Relaxed structures: In3AlN4

A uniaxial stress strained In3AlN4 along [010]. Positive strain is tensile. Indices refer to the conventional cell of the ordered crystal (C2/m). The atoms and the rest of the lattice relaxed, so that the only stress is the imposed one.

In3AlN4 (C2/m), -1% uniaxial strain along [010], relaxed in PBE (VASP):
{"group": "C2/m", "cell": {"a": 10.73, "b": 3.188, "c": 5.632, "beta": 99.84}, "sites": [["Al", "2d", 0, 0.5, 0.5], ["In", "2a", 0, 0, 0], ["In", "4i", 0.2488, 0.5, 0.2545], ["N", "4i", 0.1114, 0, 0.3863], ["N", "4i", 0.1203, 0.5, 0.851]]}

In3AlN4 (C2/m), +1% uniaxial strain along [010], relaxed in PBE (VASP):
{"group": "C2/m", "cell": {"a": 10.713, "b": 3.253, "c": 5.598, "beta": 100.29}, "sites": [["Al", "2d", 0, 0.5, 0.5], ["In", "2a", 0, 0, 0], ["In", "4i", 0.2491, 0.5, 0.2541], ["N", "4i", 0.1119, 0, 0.3844], ["N", "4i", 0.12, 0.5, 0.8485]]}

In3AlN4 (C2/m), +2% uniaxial strain along [010], relaxed in PBE (VASP):
{"group": "C2/m", "cell": {"a": 10.706, "b": 3.285, "c": 5.581, "beta": 100.53}, "sites": [["Al", "2d", 0, 0.5, 0.5], ["In", "2a", 0, 0, 0], ["In", "4i", 0.2492, 0.5, 0.2539], ["N", "4i", 0.1122, 0, 0.3835], ["N", "4i", 0.12, 0.5, 0.8475]]}

In3AlN4 (C2/m), +2% uniaxial strain along [010], other dimensions held, relaxed in PBE (VASP):
{"group": "C2/m", "cell": {"a": 10.721, "b": 3.285, "c": 5.615, "beta": 100.06}, "sites": [["Al", "2d", 0, 0.5, 0.5], ["In", "2a", 0, 0, 0], ["In", "4i", 0.2496, 0.5, 0.2547], ["N", "4i", 0.1123, 0, 0.3827], ["N", "4i", 0.1197, 0.5, 0.8462]]}
